Relaxed structures: Si3N4

A uniaxial stress strained Si3N4 along [001]. Positive strain is tensile. The atoms and the rest of the lattice relaxed, so that the only stress is the imposed one.

Si3N4 (I-43d), -1.5% uniaxial strain along [001], relaxed in PBE (VASP):
{"group": "I-42d", "cell": {"a": 6.521, "c": 6.391}, "sites": [["N", "16e", 0.032, 0.719, 0.4055], ["Si", "4a", 0, 0, 0], ["Si", "8d", 0.126, 0.25, 0.625]]}

Si3N4 (I-43d), +1.5% uniaxial strain along [001], relaxed in PBE (VASP):
{"group": "I-42d", "cell": {"a": 6.455, "c": 6.585}, "sites": [["N", "16e", 0.0308, 0.7184, 0.4071], ["Si", "4a", 0, 0, 0], ["Si", "8d", 0.1239, 0.25, 0.625]]}

Si3N4 (I-43d), +3% uniaxial strain along [001], relaxed in PBE (VASP):
{"group": "I-42d", "cell": {"a": 6.421, "c": 6.683}, "sites": [["N", "16e", 0.0301, 0.7183, 0.4077], ["Si", "4a", 0, 0, 0], ["Si", "8d", 0.1226, 0.25, 0.625]]}

Si3N4 (I-43d), +3% uniaxial strain along [001], other dimensions held, relaxed in PBE (VASP):
{"group": "I-42d", "cell": {"a": 6.488, "c": 6.683}, "sites": [["N", "16e", 0.0313, 0.7175, 0.4082], ["Si", "4a", 0, 0, 0], ["Si", "8d", 0.1234, 0.25, 0.625]]}
